Crystal record: PbTa6C3Ge4 (R3m)

PbTa6C3Ge4 was derived from SnSi6C3Ge4 (R3m; itself made from SiGe by substitution) by replacing Sn by Pb, then replacing Si by Ta.

How was it computed?
VASP relaxed the cell in r2SCAN, with PBE PAW potentials (C, Ge_d, Ta_pv, Pb_d), a 520 eV cutoff, Gaussian smearing of 0.1 eV. A copy was also relaxed with PBEsol (VASP).

Computing times, on virtual CPUs of a shared Intel Xeon server
Method | k-points | One run
r2SCAN (VASP) | 8×8×8 | 4.2 min on 16 CPUs
PBEsol (VASP) | 8×8×8 | 2.1 min on 16 CPUs
One run is the wall time to compute the 14-atom cell from scratch, at fixed geometry with those k-points, plus any analysis of its bands, orbitals and charges, which differs between methods.

The cell's proportions changed by 53% as it relaxed. A machine-learned potential finds that this structure, once disturbed, distorts and gains at least 389 meV per atom. The formation energy's elemental references include diamond-cubic C. The density of states is a broadened average over interpolated bands, and can be 20% or more from the value at the Fermi level itself.

Where are the atoms?
data_PbTa6C3Ge4
_symmetry_space_group_name_H-M 'R3m'
_symmetry_Int_Tables_number 160
_cell_length_a 3.217
_cell_length_b 3.217
_cell_length_c 84.494
_cell_angle_alpha 90
_cell_angle_beta 90
_cell_angle_gamma 120
loop_
_atom_site_label
_atom_site_fract_x
_atom_site_fract_y
_atom_site_fract_z
C1 0 0 0.8869
C2 0 0 0.7429
C3 0 0 0.0417
Ta1 0 0 0.0178
Ta2 0 0 0.2952
Ta3 0 0 0.8642
Ta4 0 0 0.1416
Ta5 0 0 0.4193
Ta6 0 0 0.7179
Ge1 0 0 0.3258
Ge2 0 0 0.6047
Ge3 0 0 0.1722
Ge4 0 0 0.4507
Pb1 0 0 0.5691

What does the calculation predict?
Property | Method and value
Formation energy (eV/atom) | r2SCAN gives 0.487, PBEsol gives 0.502
Volume per atom (Å³) | r2SCAN gives 18.03, PBEsol gives 17.56
Density of states within 0.4 eV of E_F (states/eV per atom) | r2SCAN gives 0.66, PBEsol gives 0.71

It has no band gap in r2SCAN, and the states at the Fermi level are mainly Ta d.

What is known of its stability?
At 0 K, the machine-learned potential PET-MAD-S 1.6 finds it unstable, with imaginary vibration at the zone centre (down to 51i cm⁻¹). In r2SCAN it is unstable against its elements.